Computed properties of Sr3Ca3Pb10 (C2)

Sr3Ca3Pb10 was modelled from Sr3Sn5 (Cmcm) by replacing 50% of the Sr by Ca in an ordered pattern, then replacing Sn by Pb.

How was it computed?
The geometry is from r2SCAN (our DFT code, 500 eV cutoff) under symmetry constraints. Values from the hybrid HSE06 (our DFT code) and PBEsol (our DFT code) follow a separate relaxation.

Computing times, on virtual CPUs of a shared AMD EPYC server
Method | k-points | One run
r2SCAN (our DFT code) | 5×5×3 | 3 min on 2 CPUs
r2SCAN (VASP) | 5×5×3 | not given
PBEsol (our DFT code) | 5×5×3 | 3 min on 1 CPU
r2SCAN+SOC (our DFT code) | 5×5×3 | 4.1 min on 8 CPUs
HSE06 (our DFT code) | 5×5×3 | 2.2 min on 12 CPUs
HSE12s (our DFT code) | 5×5×3 | 2.4 min on 12 CPUs
One run is the wall time to compute the 16-atom cell from scratch, at fixed geometry with those k-points, plus any analysis of its bands, orbitals and charges, which differs between methods.

HSE06 tends to make a metal's bands too wide and its moments too large, so a GGA is often nearer to measurement. The density of states is a broadened average over interpolated bands, and can be 20% or more from the value at the Fermi level itself.

Where are the atoms?
data_Sr3Ca3Pb10
_symmetry_space_group_name_H-M 'C2'
_symmetry_Int_Tables_number 5
_cell_length_a 8.691
_cell_length_b 10.754
_cell_length_c 10.992
_cell_angle_alpha 90
_cell_angle_beta 90.68
_cell_angle_gamma 90
loop_
_atom_site_label
_atom_site_fract_x
_atom_site_fract_y
_atom_site_fract_z
Sr1 0.1141 0.9998 0.2518
Ca1 0 0.7122 0
Ca2 0 0.2888 0
Ca3 0 0.2936 0.5
Sr2 0 0.7079 0.5
Pb1 0.0198 0.4999 0.2435
Pb2 0.2955 0.4979 0.4499
Pb3 0.2923 0.5009 0.0419
Pb4 0.279 0.2862 0.2437
Pb5 0.214 0.214 0.7527

What does the calculation predict?
Method | Formation energy (eV/atom) | Volume per atom (Å³) | Density of states within 0.4 eV of E_F (states/eV per atom)
r2SCAN | −0.540 | 32.10 | 0.44
HSE06 | −0.464 | 32.36 | 0.40
PBEsol | −0.460 | 30.84 | 0.48

It has no band gap in r2SCAN, and the states at the Fermi level are mainly Pb p. It has none in HSE06 or HSE12s either. OFR2 in the program VASP has no result, as it failed a test of convergence.

What is known of its stability?
At 0 K, the machine-learned potential PET-OMat-S finds no imaginary vibration in a supercell of 64 atoms.